Relaxed structures: TaNi14Ga

One point defect at a time was put into TaNi14Ga: Ni vacancy (site 1 of 5); Ni vacancy (site 2 of 5); Ni vacancy (site 3 of 5). The perfect cell has 32 atoms. Its lattice was held, and the atoms relaxed.

TaNi14Ga (P4/mmm), spin-polarized, relaxed in r2SCAN+rVV10:
{"group": "P4/mmm", "cell": {"a": 4.991, "c": 7.027}, "sites": [["Ga", "1c", 0.5, 0.5, 0], ["Ni", "1b", 0, 0, 0.5], ["Ni", "1d", 0.5, 0.5, 0.5], ["Ni", "2e", 0, 0.5, 0.5], ["Ni", "2f", 0, 0.5, 0], ["Ni", "8r", 0.2518, 0.2518, 0.2578], ["Ta", "1a", 0, 0, 0]]}

A neutral Ni vacancy (site 1 of 5) in TaNi14Ga (P4/mmm), 32-atom cell, spin-polarized, relaxed in r2SCAN:
{"group": "I4/mmm", "cell": {"a": 7.083, "c": 14.101}, "sites": [["Ga", "4d", 0, 0.5, 0.25], ["Ni", "2a", 0, 0, 0], ["Ni", "4c", 0, 0.5, 0], ["Ni", "8f", 0.25, 0.25, 0.25], ["Ni", "8h", 0.2491, 0.2491, 0.5], ["Ni", "16n", 0, 0.248, 0.3812], ["Ni", "16n", 0, 0.2528, 0.1215], ["Ta", "4e", 0, 0, 0.2493]]}

A neutral Ni vacancy (site 1 of 5) in TaNi14Ga (P4/mmm), 32-atom cell, spin-polarized, relaxed in PBEsol:
{"group": "I4/mmm", "cell": {"a": 7.059, "c": 14.039}, "sites": [["Ga", "4d", 0, 0.5, 0.25], ["Ni", "2a", 0, 0, 0], ["Ni", "4c", 0, 0.5, 0], ["Ni", "8f", 0.25, 0.25, 0.25], ["Ni", "8h", 0.2497, 0.2497, 0.5], ["Ni", "16n", 0, 0.2486, 0.3805], ["Ni", "16n", 0, 0.2527, 0.1214], ["Ta", "4e", 0, 0, 0.2499]]}

A neutral Ni vacancy (site 1 of 5) in TaNi14Ga (P4/mmm), 32-atom cell, spin-polarized, relaxed in r2SCAN+rVV10:
{"group": "I4/mmm", "cell": {"a": 7.058, "c": 14.054}, "sites": [["Ga", "4d", 0, 0.5, 0.25], ["Ni", "2a", 0, 0, 0], ["Ni", "4c", 0, 0.5, 0], ["Ni", "8f", 0.25, 0.25, 0.25], ["Ni", "8h", 0.2489, 0.2489, 0.5], ["Ni", "16n", 0, 0.2478, 0.3813], ["Ni", "16n", 0, 0.2529, 0.1214], ["Ta", "4e", 0, 0, 0.2492]]}

A neutral Ni vacancy (site 2 of 5) in TaNi14Ga (P4/mmm), 32-atom cell, spin-polarized, relaxed in r2SCAN:
{"group": "I4/mmm", "cell": {"a": 7.083, "c": 14.101}, "sites": [["Ga", "4e", 0, 0, 0.2517], ["Ni", "2a", 0, 0, 0], ["Ni", "4c", 0, 0.5, 0], ["Ni", "8f", 0.25, 0.25, 0.25], ["Ni", "8h", 0.2479, 0.2479, 0], ["Ni", "16n", 0, 0.2458, 0.382], ["Ni", "16n", 0, 0.2485, 0.1219], ["Ta", "4d", 0, 0.5, 0.25]]}

A neutral Ni vacancy (site 2 of 5) in TaNi14Ga (P4/mmm), 32-atom cell, spin-polarized, relaxed in PBEsol:
{"group": "I4/mmm", "cell": {"a": 7.059, "c": 14.039}, "sites": [["Ga", "4e", 0, 0, 0.2518], ["Ni", "2a", 0, 0, 0], ["Ni", "4c", 0, 0.5, 0], ["Ni", "8f", 0.25, 0.25, 0.25], ["Ni", "8h", 0.2465, 0.2465, 0], ["Ni", "16n", 0, 0.2461, 0.3821], ["Ni", "16n", 0, 0.2486, 0.1223], ["Ta", "4d", 0, 0.5, 0.25]]}

A neutral Ni vacancy (site 2 of 5) in TaNi14Ga (P4/mmm), 32-atom cell, spin-polarized, relaxed in r2SCAN+rVV10:
{"group": "I4/mmm", "cell": {"a": 7.058, "c": 14.054}, "sites": [["Ga", "4e", 0, 0, 0.2516], ["Ni", "2a", 0, 0, 0], ["Ni", "4c", 0, 0.5, 0], ["Ni", "8f", 0.25, 0.25, 0.25], ["Ni", "8h", 0.2481, 0.2481, 0], ["Ni", "16n", 0, 0.2454, 0.3822], ["Ni", "16n", 0, 0.2485, 0.1218], ["Ta", "4d", 0, 0.5, 0.25]]}

A neutral Ni vacancy (site 3 of 5) in TaNi14Ga (P4/mmm), 32-atom cell, spin-polarized, relaxed in r2SCAN:
{"group": "Fmmm", "cell": {"a": 10.016, "b": 10.016, "c": 14.101}, "sites": [["Ga", "8c", 0, 0.25, 0.25], ["Ni", "4a", 0, 0, 0], ["Ni", "8e", 0.25, 0.25, 0], ["Ni", "8f", 0.25, 0.25, 0.25], ["Ni", "8g", 0.2477, 0, 0.5], ["Ni", "8h", 0, 0.2499, 0], ["Ni", "8i", 0, 0, 0.2512], ["Ni", "32p", 0.1231, 0.1243, 0.3806], ["Ni", "32p", 0.1244, 0.1256, 0.1214], ["Ta", "8d", 0.25, 0, 0.25]]}

A neutral Ni vacancy (site 3 of 5) in TaNi14Ga (P4/mmm), 32-atom cell, spin-polarized, relaxed in PBEsol:
{"group": "Fmmm", "cell": {"a": 9.982, "b": 9.982, "c": 14.039}, "sites": [["Ga", "8c", 0, 0.25, 0.25], ["Ni", "4a", 0, 0, 0], ["Ni", "8e", 0.25, 0.25, 0], ["Ni", "8f", 0.25, 0.25, 0.25], ["Ni", "8g", 0.2488, 0, 0.5], ["Ni", "8h", 0, 0.2495, 0], ["Ni", "8i", 0, 0, 0.2514], ["Ni", "32p", 0.1229, 0.1244, 0.3805], ["Ni", "32p", 0.1246, 0.1258, 0.1217], ["Ta", "8d", 0.25, 0, 0.25]]}

A neutral Ni vacancy (site 3 of 5) in TaNi14Ga (P4/mmm), 32-atom cell, spin-polarized, relaxed in r2SCAN+rVV10:
{"group": "Fmmm", "cell": {"a": 9.982, "b": 9.982, "c": 14.054}, "sites": [["Ga", "8c", 0, 0.25, 0.25], ["Ni", "4a", 0, 0, 0], ["Ni", "8e", 0.25, 0.25, 0], ["Ni", "8f", 0.25, 0.25, 0.25], ["Ni", "8g", 0.2476, 0, 0.5], ["Ni", "8h", 0, 0.2499, 0.5], ["Ni", "8i", 0, 0, 0.2511], ["Ni", "32p", 0.1229, 0.1242, 0.3807], ["Ni", "32p", 0.1244, 0.1257, 0.1214], ["Ta", "8d", 0.25, 0, 0.25]]}
